Computed properties of Cu4Cd3GeBi4 (P-43m)

This crystal was built from CuSnBi (F-43m) by replacing 75% of the Sn by Cd in an ordered pattern, then replacing Sn by Ge.

VASP relaxed the cell in r2SCAN, with PBE PAW potentials (Cu, Ge_d, Cd, Bi_d), a 500 eV cutoff, Gaussian smearing of 0.1 eV. That geometry also served for the hybrid HSE06 (VASP). A copy was also relaxed with PBEsol (VASP) and the machine-learned potential PET-OMAD-S.

Computing times, on virtual CPUs of a shared Intel Xeon server
Method | k-points | One run
r2SCAN (VASP) | 5×5×5 | not given
r2SCAN (GPAW) | 5×5×5 | 7.7 min on 8 CPUs
PBEsol (VASP) | 5×5×5 | not given
rSCAN (VASP) | 5×5×5 | not given
HSE06 (VASP) | 6×6×6 | not given
PET-OMAD-S | n/a | under 1 s on 1 CPU
One run is the wall time to compute the 12-atom cell from scratch, at fixed geometry with those k-points, plus any analysis of its bands, orbitals and charges, which differs between methods. HSE06 (VASP) takes its exact exchange from every second k-point along each axis.

HSE06 tends to make a metal's bands too wide and its moments too large, so a GGA is often nearer to measurement. The density of states is a broadened average over interpolated bands, and can be 20% or more from the value at the Fermi level itself.

The crystal is cubic, P-43m (No. 215), with a = 6.448 Å. Its sites are Cu 4e (0.241, 0.241, 0.759); Cd 3c (0, 1/2, 1/2); Ge 1a (0, 0, 0); Bi 3d (0, 0, 1/2), 1b (1/2, 1/2, 1/2).

At 0 K, PET-OMAD-S finds no imaginary vibration at the zone centre. In r2SCAN it is unstable against its elements.

Method | Formation energy (eV/atom) | Volume per atom (Å³) | Bulk modulus (GPa) | Density of states within 0.4 eV of E_F (states/eV per atom)
r2SCAN | 0.123 | 22.34 | n/a | 0.34
HSE06 | n/a | n/a | n/a | 0.25
PBEsol | 0.098 | 21.82 | n/a | 0.35
PET-OMAD-S | 0.091 | 21.76 | 67 | n/a

It has no band gap in r2SCAN, and the states at the Fermi level are mainly Bi p and Cu d. It has none in HSE06 either.